Relaxed structures: UNi4Sn

In UNi4Sn, every Ni atom was replaced by Co, Pd or Pt. Each began in the structure of UNi4Sn, and the atoms and the lattice relaxed within its symmetry.

UNi4Sn (F-43m), spin-polarized, relaxed in optB88-vdW (VASP) (doubtful):
{"group": "F-43m", "cell": {"a": 7.043}, "sites": [["Ni", "16e", 0.1247, 0.1247, 0.3753], ["Sn", "4d", 0.25, 0.25, 0.75], ["U", "4a", 0, 0, 0]]}

UCo4Sn (F-43m), unstable to distortion according to a learned potential, relaxed in optB88-vdW (VASP):
{"group": "F-43m", "cell": {"a": 6.95}, "sites": [["Co", "16e", 0.1233, 0.1233, 0.3767], ["Sn", "4d", 0.25, 0.25, 0.75], ["U", "4a", 0, 0, 0]]}

UCo4Sn (F-43m), unstable to distortion according to a learned potential, relaxed in HSE06 (our DFT code):
{"group": "F-43m", "cell": {"a": 6.852}, "sites": [["Co", "16e", 0.1231, 0.1231, 0.3769], ["Sn", "4d", 0.25, 0.25, 0.75], ["U", "4a", 0, 0, 0]]}

UPd4Sn (F-43m), spin-polarized, unstable to distortion according to a learned potential, relaxed in optB88-vdW (VASP):
{"group": "F-43m", "cell": {"a": 7.608}, "sites": [["Pd", "16e", 0.125, 0.125, 0.375], ["Sn", "4d", 0.25, 0.25, 0.75], ["U", "4a", 0, 0, 0]]}

UPd4Sn (F-43m), spin-polarized, unstable to distortion according to a learned potential, relaxed in r2SCAN (our DFT code) (doubtful):
{"group": "F-43m", "cell": {"a": 7.585}, "sites": [["Pd", "16e", 0.1248, 0.1248, 0.3752], ["Sn", "4d", 0.25, 0.25, 0.75], ["U", "4a", 0, 0, 0]]}

UPd4Sn (F-43m), spin-polarized, unstable to distortion according to a learned potential, relaxed in HSE06 (our DFT code) (doubtful):
{"group": "F-43m", "cell": {"a": 7.571}, "sites": [["Pd", "16e", 0.1249, 0.1249, 0.3751], ["Sn", "4d", 0.25, 0.25, 0.75], ["U", "4a", 0, 0, 0]]}

UPt4Sn (F-43m), spin-polarized, unstable to distortion according to a learned potential, relaxed in optB88-vdW (VASP):
{"group": "F-43m", "cell": {"a": 7.668}, "sites": [["Pt", "16e", 0.1249, 0.1249, 0.3751], ["Sn", "4d", 0.25, 0.25, 0.75], ["U", "4a", 0, 0, 0]]}

UPt4Sn (F-43m), spin-polarized, unstable to distortion according to a learned potential, relaxed in r2SCAN (our DFT code):
{"group": "F-43m", "cell": {"a": 7.619}, "sites": [["Pt", "16e", 0.1248, 0.1248, 0.3752], ["Sn", "4d", 0.25, 0.25, 0.75], ["U", "4a", 0, 0, 0]]}

UPt4Sn (F-43m), spin-polarized, unstable to distortion according to a learned potential, relaxed in HSE06 (our DFT code):
{"group": "F-43m", "cell": {"a": 7.586}, "sites": [["Pt", "16e", 0.125, 0.125, 0.375], ["Sn", "4d", 0.25, 0.25, 0.75], ["U", "4a", 0, 0, 0]]}
